Relaxed structures: TaSiC2

Films of TaSiC2 with (10-10) faces were cut to different thicknesses. Each has the bulk's composition, and bare surfaces. Indices refer to the conventional cell of the ordered crystal (P63mc). The in-plane lattice was held at the bulk's, and all atoms relaxed.

The (10-10) surface of TaSiC2 (P63mc), 5.5 Å film, relaxed in PBEsol (GPAW):
16
Lattice="3.2051 0 0 0 10.9768 0 0 0 17.6237" pbc="T T F"
C 1.603 5.358 6.85
Ta 1.603 9.321 7.226
C 0 2.449 7.304
Si 0 6.184 7.332
Si 0 0.62 7.433
C 0 8.095 7.36
Ta 1.603 3.588 7.847
C 1.603 0.039 8.446
C 0 5.527 9.178
Ta 0 9.076 9.777
Si 1.603 6.108 10.191
Si 1.603 0.696 10.291
C 1.603 2.607 10.264
C 1.603 7.937 10.32
Ta 0 3.832 10.398
C 0 10.846 10.774

The (10-10) surface of TaSiC2 (P63mc), 8.3 Å film, relaxed in PBEsol (GPAW):
24
Lattice="3.2051 0 0 0 10.9768 0 0 0 20.398" pbc="T T F"
C 0 2.277 6.685
Si 0 0.457 6.963
Ta 1.603 9.164 7.29
Ta 1.603 3.262 7.416
C 1.603 5.285 7.393
C 0 8.038 7.859
Si 0 6.04 7.984
C 1.603 0.068 8.093
C 1.603 2.874 9.545
Si 1.603 0.982 9.719
C 0 5.817 9.905
Ta 0 9.215 9.855
C 0 0.329 10.493
Ta 0 3.727 10.543
Si 1.603 6.47 10.679
C 1.603 8.363 10.853
C 1.603 5.557 12.305
Si 0 0.551 12.414
C 0 2.55 12.539
Ta 1.603 8.75 12.982
C 1.603 10.773 13.005
Ta 1.603 3.676 13.108
Si 0 5.946 13.435
C 0 7.765 13.713

The (10-10) surface of TaSiC2 (P63mc), 11.1 Å film, relaxed in PBEsol (GPAW):
32
Lattice="3.2051 0 0 0 10.9768 0 0 0 23.1722" pbc="T T F"
C 0 2.294 6.52
Si 0 0.465 6.841
Ta 1.603 3.21 7.353
Ta 1.603 9.12 7.366
C 1.603 5.229 7.742
C 1.603 0.115 7.876
C 0 8.01 7.977
Si 0 6.09 8.248
C 1.603 2.622 9.412
Si 1.603 0.751 9.589
Ta 0 8.926 10.031
Ta 0 3.721 10.083
C 0 5.938 10.162
C 0 0.11 10.414
Si 1.603 6.374 11.052
C 1.603 8.33 11.191
C 0 2.841 11.981
Si 0 0.886 12.121
C 1.603 5.599 12.758
C 1.603 0.45 13.01
Ta 1.603 3.437 13.141
Ta 1.603 9.21 13.089
Si 0 6.239 13.584
C 0 8.111 13.76
Si 1.603 0.602 14.924
C 1.603 2.521 15.195
C 0 5.604 15.296
C 0 10.718 15.431
Ta 0 3.631 15.806
Ta 0 8.698 15.819
Si 1.603 5.954 16.331
C 1.603 7.783 16.652

The (10-10) surface of TaSiC2 (P63mc), 13.9 Å film, relaxed in PBEsol (GPAW):
40
Lattice="3.2051 0 0 0 10.9768 0 0 0 25.9465" pbc="T T F"
C 0 2.226 6.545
Si 0 0.396 6.865
Ta 1.603 3.169 7.347
Ta 1.603 9.057 7.325
C 1.603 5.179 7.805
C 1.603 0.023 7.924
C 0 7.957 7.94
Si 0 6.057 8.302
C 1.603 2.586 9.389
Si 1.603 0.744 9.614
Ta 0 8.96 9.989
Ta 0 3.7 10.056
C 0 5.905 10.222
C 0 0.094 10.434
Si 1.603 6.355 11.091
C 1.603 8.308 11.096
C 0 2.767 11.956
Si 0 0.79 12.167
Ta 1.603 3.605 12.93
C 1.603 5.767 12.872
Ta 1.603 9.093 13.016
C 1.603 0.279 13.074
Si 0 6.278 13.779
C 0 8.255 13.991
Si 1.603 0.867 14.855
C 1.603 2.819 14.851
C 0 5.582 15.512
C 0 0.417 15.725
Ta 0 9.188 15.89
Ta 0 3.471 15.957
Si 1.603 6.233 16.332
C 1.603 8.075 16.557
Si 0 0.568 17.645
C 0 2.468 18.006
C 1.603 5.511 18.022
C 1.603 10.668 18.142
Ta 1.603 3.568 18.622
Ta 1.603 8.657 18.599
Si 0 5.884 19.081
C 0 7.714 19.401
